Computed properties of Mg2Mn4S5Se (P3m1)

This crystal was modelled from Mg2Cd4S5Se (P3m1; itself made from CdS by substitution) by replacing Cd by Hg, then replacing Hg by Mn.

Method
VASP relaxed the cell in PBE, with PBE PAW potentials (Mg, S, Mn_pv, Se), a 500 eV cutoff, Gaussian smearing of 0.02 eV. A copy was also relaxed with the machine-learned potential MACE-MPA-0.

Computing times, on virtual CPUs of a shared server
Method | k-points | One run
PBE (VASP) | 7×7×1 | 4.4 min on 2 CPUs
MS2 (VASP) | 7×7×1 | 36 min on 4 CPUs
MACE-MPA-0 | n/a | under 1 s on 1 CPU
One run is the wall time to compute the 12-atom cell from scratch, at fixed geometry with those k-points, plus any analysis of its bands, orbitals and charges, which differs between methods.

The formation energy's elemental references include antiferromagnetic fcc Mn and the S8 molecule. The spins were started parallel, and another order may lie lower.

Structure
{"space_group": "P3m1 (No. 156)", "abc_angstrom": [4.059, 4.059, 19.489], "angles": [90, 90, 120], "sites": [["Mg", "1a", 0, 0, 0.0007], ["Mg", "1a", 0, 0, 0.6731], ["S", "1b", 0.3333, 0.6667, 0.2906], ["S", "1a", 0, 0, 0.1277], ["S", "1a", 0, 0, 0.4543], ["S", "1b", 0.3333, 0.6667, 0.9613], ["S", "1a", 0, 0, 0.7999], ["Se", "1b", 0.3333, 0.6667, 0.6231], ["Mn", "1b", 0.3333, 0.6667, 0.1652], ["Mn", "1b", 0.3333, 0.6667, 0.4921], ["Mn", "1a", 0, 0, 0.3287], ["Mn", "1b", 0.3333, 0.6667, 0.8373]]}

Properties
Band gap (eV): PBE gives 0.33
Formation energy (eV/atom): PBE gives −0.786, MACE-MPA-0 gives −0.809
Spin moment per atom (μB): PBE gives 1.67
Volume per atom (Å³): PBE gives 23.17, MACE-MPA-0 gives 23.47

In PBE the valence edge is mainly Mn d and S p; the conduction edge is mainly Mn d. MS2 in the program VASP disagrees on the band gap, giving 1.11 eV. Local-orbital PBE in the program SIESTA disagrees on the band gap, giving 0.58 eV.

Stability
At 0 K, MACE-MPA-0 finds no imaginary vibration in a supercell of 48 atoms.